Computed properties of HfZr2TiN4 (Cmme)

HfZr2TiN4 was modelled from HfZr2TiN4 (I4/mmm; itself made from TiN by substitution) by rearranging the Ti and Zr atoms into a pattern of space group Cmme.

Method
The geometry is from PBEsol (GPAW, 850 eV cutoff) under symmetry constraints. Values from the machine-learned potential PET-MAD-S 1.6 follow a separate relaxation.

Computing times, on virtual CPUs of a shared server
Method | k-points | One run
PBEsol (GPAW) | 6×6×5 | 7.5 min on 8 CPUs
PET-MAD-S 1.6 | n/a | under 1 s on 1 CPU
One run is the wall time to compute the 16-atom cell from scratch, at fixed geometry with those k-points, plus any analysis of its bands, orbitals and charges, which differs between methods.

The density of states is a broadened average over interpolated bands, and can be 20% or more from the value at the Fermi level itself. The k-mesh alone can make changes of about 3% in the density of states, so its trend here is hardly resolved.

Properties
Method | Formation energy (eV/atom) | Volume per atom (Å³) | Bulk modulus (GPa) | Density of states within 0.4 eV of E_F (states/eV per atom)
PBEsol | −1.902 | 11.12 | n/a | 0.35
PET-MAD-S 1.6 | −1.939 | 11.43 | 220 | n/a

It has no band gap in PBEsol, and the states at the Fermi level are mainly Ti d and Zr d.

Stability
At 0 K, PET-MAD-S 1.6 finds no imaginary vibration at the zone centre. In PBEsol another ordering, of space group Cccm, lies 2 meV/atom lower.

Structure
{"space_group": "Cmme (No. 67)", "abc_angstrom": [6.319, 8.933, 6.305], "angles": [90, 90, 90], "sites": [["N", "4e", 0.25, 0.25, 0], ["N", "4f", 0.25, 0.25, 0.5], ["N", "8m", 0, 0.0022, 0.7401], ["Zr", "4g", 0, 0.25, 0.2547], ["Ti", "4b", 0.25, 0, 0.5], ["Zr", "4a", 0.25, 0, 0], ["Hf", "4g", 0, 0.25, 0.7447]]}